Cubic Gd12Mn6Sn from first principles

The starting structure is that of Nd12Co6Sn (Im-3), with Nd replaced by Gd, and Co replaced by Mn.

VASP relaxed the atoms and the lattice in PBE+U, with PBE PAW potentials (Mn_pv, Sn_d, Gd), a 520 eV cutoff, Gaussian smearing of 0.1 eV, U = 6 eV on Gd f and 4×4×4 k-points along the computed cell's own vectors. The spins are collinear and spin–orbit coupling is left out, so no moment has an orbital part. An atom's moment is the part within a sphere round it, so the atoms' moments needn't add up to the cell's. In a test, such moments on V to Ni lay typically 0.2 to 0.4 μB from measured ordered moments. In a test, a search of spin orders like the one below ended with antiparallel spins for three in four known antiferromagnets, and with parallel ones for seven in eight ferromagnets.

Computing times, on virtual CPUs of a shared Intel Xeon server
Method | k-points | Work | Runs | Total CPU time
PBE+U (VASP) | 4×4×4 | 1 cell of 19 atoms, relaxed | 5 | 38 h
A total includes any relaxation, mostly from another method's geometry, and further runs for band edges, spin states, other properties or references, whose cells and meshes can differ.

The PBE+U formation energy is against the pure elements, each relaxed by the same method, and has no fitted corrections. In a test on known compounds, such values lay typically 0.05 eV per atom from measured enthalpies, and over 0.18 in one case of ten.

Net spin moment of the 19-atom cell: PBE+U gives 77.02 μB
Formation energy: PBE+U gives 0.044 eV/atom
Volume: PBE+U gives 25.83 Å³ per atom

In PBE+U the state given has antiparallel spins that don't cancel, and no gap or one of under 0.1 eV. Its spins started with sizes of 4 μB on Mn and 7 μB on Gd. The crystal was first relaxed from a start with the spin of Gd opposed to those of the 3d metals, and one other pattern of signs was then tried at that geometry. The first state is the one given. The other had parallel spins, with a net moment of 95.98 μB for this cell, and lay 85 meV per atom of Gd or Mn above it. An order that wasn't tried may lie lower. The relaxation kept the symmetry of the atoms and their starting spins. Any distortions of under 0.02 Å were then averaged out.

As the formation energy is positive, the crystal is unstable against its elements in this method.

The crystal is cubic, Im-3 (No. 204), with a = 9.938 Å. These and the sites are of the conventional cell, and the computed one has 19 atoms.

Element | Site | Position | Spin moment in PBE+U (μB)
Mn | 12e | 0, 1/2, 0.1168 | −2.54
Sn | 2a | 0, 0, 0 | −0.11
Gd | 24g | 0, 0.1925, 0.2947 | 7.09